Monoclinic In3GaAlN5 from first principles

In3GaAlN5 was derived from In3GaAlSb5 (Cm; itself made from InSb by substitution) by replacing Sb by N.

How was it computed?
The geometry is from PBE (VASP, 520 eV cutoff) under symmetry constraints. Values from the machine-learned potential SevenNet-l3i5 follow a separate relaxation.

Computing times, on virtual CPUs of a shared server
Method | k-points | One run
PBE (VASP) | 7×7×7 | 5 min on 2 CPUs
SevenNet-l3i5 | n/a | under 1 s on 1 CPU
One run is the wall time to compute the 10-atom cell from scratch, at fixed geometry with those k-points, plus any analysis of its bands, orbitals and charges, which differs between methods.

Where are the atoms?
The crystal is monoclinic (Cm). Its primitive cell in extended XYZ format, in Å:
10
Lattice="-3.39 0 0 1.695 -2.7881 4.9352 1.695 5.557 4.9135" pbc="T T T"
Al 0 2.711 3.891
Ga -1.695 0.081 2.99
In -1.695 5.47 4.902
In 1.695 2.825 6.864
In 0 -0.004 5.918
N 1.695 0.667 7.08
N -1.695 0.622 1.107
N -1.695 3.273 4.712
N 0 0.784 3.858
N 0 3.673 7.905

Al has 4 N at 1.90 to 1.97 Å; In has 4 N at 2.15 to 2.21 Å; Ga has 4 N at 1.96 to 2.03 Å.

What is known of its stability?
At 0 K, SevenNet-l3i5 finds no imaginary vibration in a supercell of 80 atoms.

What does the calculation predict?
Property | Method and value
Band gap (eV) | PBE gives 0.33
Formation energy (eV/atom) | PBE gives −0.265, SevenNet-l3i5 gives −0.307
Volume per atom (Å³) | PBE gives 13.94, SevenNet-l3i5 gives 14.00
Bulk modulus (GPa) | SevenNet-l3i5 gives 145
Harmonic-mean electron mass (m_e) | PBE gives 0.059

In PBE the gap is direct; the valence edge is mainly N p; the conduction edge is mainly N s and In s.